BaCaAg2P2 (P-3m1)

The starting structure is a calculated one from the Alexandria database (agm004744634).

Method
The geometry is from r2SCAN (VASP, 520 eV cutoff) under symmetry constraints. Single-point runs followed with the hybrid HSE06 (VASP) and all-electron WC+SOC (FLEUR). Values from PBEsol (Quantum ESPRESSO) follow a separate relaxation.

Computing times, on virtual CPUs of a shared Intel Xeon server
Method | k-points | One run
r2SCAN (VASP) | 7×7×3 | not given
r2SCAN (GPAW) | 7×7×3 | not given
PBEsol (Quantum ESPRESSO) | 7×7×3 | 8.6 min on 1 CPU
WC+SOC (FLEUR) | 7×7×3 | not given
HLE17 (VASP) | 7×7×3 | not given
TPSS (Quantum ESPRESSO) | 7×7×3 | 4 min on 2 CPUs
HSE06 (VASP) | 4×4×2 | not given
M05 (VASP) | 4×4×2 | not given
One run is the wall time to compute the 6-atom cell from scratch, at fixed geometry with those k-points, plus any analysis of its bands, orbitals and charges, which differs between methods.

The formation energy's elemental references include orthorhombic P.

Structure
The crystal is trigonal (P-3m1). Its primitive cell in fractional coordinates:
a, b, c = 4.413, 4.413, 8.294 Å; α, β, γ = 90°, 90°, 120°
P 0.3333 0.6667 0.7291
P 0.6667 0.3333 0.2709
Ca 0 0 0.5
Ag 0.3333 0.6667 0.2832
Ag 0.6667 0.3333 0.7168
Ba 0 0 0

Properties
Property | Method and value
Band gap (eV) | r2SCAN gives 0.25, HSE06 gives 0.58, PBEsol gives 0.00, WC+SOC gives 0.00
Formation energy (eV/atom) | r2SCAN gives −0.868, PBEsol gives −0.779
Volume per atom (Å³) | r2SCAN gives 23.32, PBEsol gives 22.47
Bulk modulus (GPa) | PBEsol gives 65
Shear modulus (GPa) | PBEsol gives 38
Debye temperature from elasticity (K) | PBEsol gives 304
Highest TO phonon at Γ (cm⁻¹) | PBEsol gives 252

M05 typically makes a semiconductor's gap 0.8 eV too wide. The hybrid M05 in the program VASP disagrees on the band gap, giving 1.28 eV.

Stability
At 0 K, r2SCAN finds no imaginary vibration at the zone centre.